Relaxed structures: GeBi2Te4

The amount of Hg in GeBi2Te4 was varied, by putting it in place of one Bi atom in cells of 49, 28 and 14 atoms. In each cell the atoms and the lattice relaxed.

GeBi2Te4 (R-3m), relaxed in LDA (CP2K):
{"group": "R-3m", "cell": {"a": 4.304, "c": 40.553}, "sites": [["Bi", "6c", 0, 0, 0.4241], ["Ge", "3a", 0, 0, 0], ["Te", "6c", 0, 0, 0.134], ["Te", "6c", 0, 0, 0.2934]]}

Hg substituting for Bi in GeBi2Te4 (R-3m), 7.14% Hg, relaxed in r2SCAN+rVV10 (our DFT code):
{"group": "R3", "cell": {"a": 11.456, "c": 41.885}, "sites": [["Bi", "3a", 0, 0, 0.7092], ["Bi", "9b", 0.0458, 0.2377, 0.3762], ["Bi", "9b", 0.049, 0.2384, 0.5308], ["Bi", "9b", 0.1426, 0.7151, 0.8644], ["Bi", "9b", 0.1449, 0.7184, 0.7081], ["Ge", "3a", 0, 0, 0.2861], ["Ge", "9b", 0.0464, 0.2399, 0.9532], ["Ge", "9b", 0.1246, 0.6958, 0.2845], ["Hg", "3a", 0, 0, 0.8356], ["Te", "3a", 0, 0, 0.1565], ["Te", "3a", 0, 0, 0.4179], ["Te", "3a", 0, 0, 0.5805], ["Te", "3a", 0, 0, 0.9926], ["Te", "9b", 0.0478, 0.2377, 0.2476], ["Te", "9b", 0.048, 0.2402, 0.6591], ["Te", "9b", 0.0496, 0.237, 0.0837], ["Te", "9b", 0.0518, 0.2572, 0.8205], ["Te", "9b", 0.1421, 0.7132, 0.1557], ["Te", "9b", 0.1425, 0.7145, 0.9924], ["Te", "9b", 0.1434, 0.7141, 0.4175], ["Te", "9b", 0.1482, 0.7146, 0.5799]]}

Hg substituting for Bi in GeBi2Te4 (R-3m), 7.14% Hg, relaxed in rVV10 (our DFT code):
{"group": "R3", "cell": {"a": 11.727, "c": 41.804}, "sites": [["Bi", "3a", 0, 0, 0.568], ["Bi", "9b", 0.046, 0.2376, 0.235], ["Bi", "9b", 0.0483, 0.238, 0.386], ["Bi", "9b", 0.1436, 0.7156, 0.7195], ["Bi", "9b", 0.145, 0.7189, 0.567], ["Ge", "3a", 0, 0, 0.1433], ["Ge", "9b", 0.0465, 0.2392, 0.8099], ["Ge", "9b", 0.1247, 0.6954, 0.1415], ["Hg", "3a", 0, 0, 0.6974], ["Te", "3a", 0, 0, 0.0108], ["Te", "3a", 0, 0, 0.2772], ["Te", "3a", 0, 0, 0.4367], ["Te", "3a", 0, 0, 0.8507], ["Te", "9b", 0.0472, 0.2376, 0.1036], ["Te", "9b", 0.0481, 0.2402, 0.5172], ["Te", "9b", 0.0499, 0.2374, 0.9431], ["Te", "9b", 0.0507, 0.2532, 0.6759], ["Te", "9b", 0.1418, 0.7131, 0.0104], ["Te", "9b", 0.1426, 0.7146, 0.8506], ["Te", "9b", 0.1433, 0.7142, 0.2768], ["Te", "9b", 0.1477, 0.7146, 0.4356]]}

Hg substituting for Bi in GeBi2Te4 (R-3m), 12.5% Hg, relaxed in r2SCAN+rVV10 (our DFT code):
{"group": "R3m", "cell": {"a": 8.635, "c": 41.791}, "sites": [["Bi", "3a", 0, 0, 0.0787], ["Bi", "9b", 0.1674, 0.3348, 0.4088], ["Bi", "9b", 0.1676, 0.3352, 0.2546], ["Ge", "3a", 0, 0, 0.5057], ["Ge", "9b", 0.1677, 0.3354, 0.8317], ["Hg", "3a", 0, 0, 0.9449], ["Te", "3a", 0, 0, 0.2048], ["Te", "3a", 0, 0, 0.3678], ["Te", "3a", 0, 0, 0.6307], ["Te", "3a", 0, 0, 0.7927], ["Te", "9b", 0.1668, 0.3337, 0.126], ["Te", "9b", 0.168, 0.3361, 0.7007], ["Te", "9b", 0.1691, 0.3382, 0.5388], ["Te", "9b", 0.1771, 0.3541, 0.9642]]}

Hg substituting for Bi in GeBi2Te4 (R-3m), 12.5% Hg, relaxed in rVV10 (our DFT code):
{"group": "R3m", "cell": {"a": 8.823, "c": 41.611}, "sites": [["Bi", "3a", 0, 0, 0.5768], ["Bi", "9b", 0.0015, 0.5008, 0.425], ["Bi", "9b", 0.1668, 0.3336, 0.9074], ["Ge", "3a", 0, 0, 0.0053], ["Ge", "9b", 0.1671, 0.3342, 0.3329], ["Hg", "3a", 0, 0, 0.4313], ["Te", "3a", 0, 0, 0.1341], ["Te", "3a", 0, 0, 0.2917], ["Te", "3a", 0, 0, 0.7067], ["Te", "3a", 0, 0, 0.8641], ["Te", "9b", 0.1672, 0.3345, 0.6254], ["Te", "9b", 0.1677, 0.3354, 0.1986], ["Te", "9b", 0.1689, 0.3378, 0.4667], ["Te", "9b", 0.1689, 0.3379, 0.0405]]}

Hg substituting for Bi in GeBi2Te4 (R-3m), 25% Hg, relaxed in r2SCAN+rVV10 (our DFT code):
14
Lattice="-4.3468 -0.0417 0.1196 2.1372 -3.7018 0 1.4438 -1.6343 27.5123" pbc="T T T"
Ge -2.038 -3.648 0.282
Te 0.343 -2.273 1.701
Hg -2.677 -1.549 4.166
Te -0.589 -0.343 5.413
Te -0.547 -2.787 8.226
Bi -2.683 -1.552 10.012
Te 1.673 -3.973 12.062
Ge -0.469 -2.742 13.738
Te -2.589 -1.498 15.445
Bi 1.751 -3.928 17.466
Te -0.371 -2.685 19.257
Te -2.548 -1.474 22.181
Bi 1.716 -3.948 23.879
Te -0.324 -2.658 25.959

Hg substituting for Bi in GeBi2Te4 (R-3m), 25% Hg, relaxed in rVV10 (our DFT code):
14
Lattice="-4.4548 -0.0475 0.1138 2.1863 -3.7868 0 1.5145 -1.6501 27.5261" pbc="T T T"
Ge -2.132 -3.759 0.293
Te 0.321 -2.342 1.754
Hg -2.633 -1.523 4.134
Te 1.667 -4.09 5.471
Te -0.522 -2.829 8.145
Bi -2.748 -1.589 9.955
Te 1.75 -4.042 12.032
Ge -0.531 -2.834 13.755
Te -2.619 -1.515 15.501
Bi 1.764 -4.034 17.56
Te -0.382 -2.748 19.366
Te -2.589 -1.498 22.108
Bi 1.761 -4.035 23.833
Te -0.303 -2.702 25.928

Hg substituting for Bi in GeBi2Te4 (R-3m), 25% Hg, relaxed in LDA (CP2K):
14
Lattice="-4.2972 -0.0251 0.0735 2.1268 -3.6838 0 1.6953 -1.4771 26.4799" pbc="T T T"
Ge -2.144 -3.697 0.319
Te 0.171 -2.36 1.784
Hg -2.401 -1.39 3.872
Te 1.801 -3.875 5.227
Te -0.303 -2.634 7.68
Bi -2.427 -1.404 9.466
Te 1.854 -3.844 11.548
Ge -0.268 -2.614 13.163
Te -2.397 -1.387 14.846
Bi 1.887 -3.825 16.867
Te -0.231 -2.592 18.66
Te -2.411 -1.395 21.253
Bi 1.814 -3.867 22.99
Te -0.229 -2.591 25.052
